Relaxed structures: ZrSnTe4

Biaxial strain was applied to ZrSnTe4 in the (0001) plane. Positive strain is tensile. The atoms and the rest of the lattice relaxed, so that the only stress is the imposed one.

ZrSnTe4 (P3m1), -1.6% biaxial strain in the (0001) plane, relaxed in PBE+D3(BJ) (VASP):
{"group": "P3m1", "cell": {"a": 3.939, "c": 13.269}, "sites": [["Sn", "1c", "2/3", "1/3", 0.8773], ["Te", "1a", 0, 0, 0.0166], ["Te", "1a", 0, 0, 0.5079], ["Te", "1b", "1/3", "2/3", 0.7393], ["Te", "1c", "2/3", "1/3", 0.2369], ["Zr", "1b", "1/3", "2/3", 0.372]]}

ZrSnTe4 (P3m1), -0.8% biaxial strain in the (0001) plane, relaxed in PBE+D3(BJ) (VASP):
{"group": "P3m1", "cell": {"a": 3.971, "c": 13.174}, "sites": [["Sn", "1c", "2/3", "1/3", 0.8773], ["Te", "1a", 0, 0, 0.0165], ["Te", "1a", 0, 0, 0.5077], ["Te", "1b", "1/3", "2/3", 0.7395], ["Te", "1c", "2/3", "1/3", 0.237], ["Zr", "1b", "1/3", "2/3", 0.372]]}

ZrSnTe4 (P3m1), +0.8% biaxial strain in the (0001) plane, relaxed in PBE+D3(BJ) (VASP):
{"group": "P3m1", "cell": {"a": 4.035, "c": 13.005}, "sites": [["Sn", "1c", "2/3", "1/3", 0.8771], ["Te", "1a", 0, 0, 0.0161], ["Te", "1a", 0, 0, 0.5071], ["Te", "1b", "1/3", "2/3", 0.7399], ["Te", "1c", "2/3", "1/3", 0.2377], ["Zr", "1b", "1/3", "2/3", 0.372]]}

ZrSnTe4 (P3m1), +1.6% biaxial strain in the (0001) plane, relaxed in PBE+D3(BJ) (VASP):
{"group": "P3m1", "cell": {"a": 4.067, "c": 12.923}, "sites": [["Sn", "1c", "2/3", "1/3", 0.8771], ["Te", "1a", 0, 0, 0.016], ["Te", "1a", 0, 0, 0.5067], ["Te", "1b", "1/3", "2/3", 0.7401], ["Te", "1c", "2/3", "1/3", 0.2381], ["Zr", "1b", "1/3", "2/3", 0.3721]]}

ZrSnTe4 (P3m1), +1.6% biaxial strain in the (0001) plane, other dimensions held, relaxed in PBE+D3(BJ) (VASP):
{"group": "P3m1", "cell": {"a": 4.067, "c": 13.09}, "sites": [["Sn", "1c", "2/3", "1/3", 0.8774], ["Te", "1a", 0, 0, 0.0147], ["Te", "1a", 0, 0, 0.5051], ["Te", "1b", "1/3", "2/3", 0.7416], ["Te", "1c", "2/3", "1/3", 0.2392], ["Zr", "1b", "1/3", "2/3", 0.3719]]}
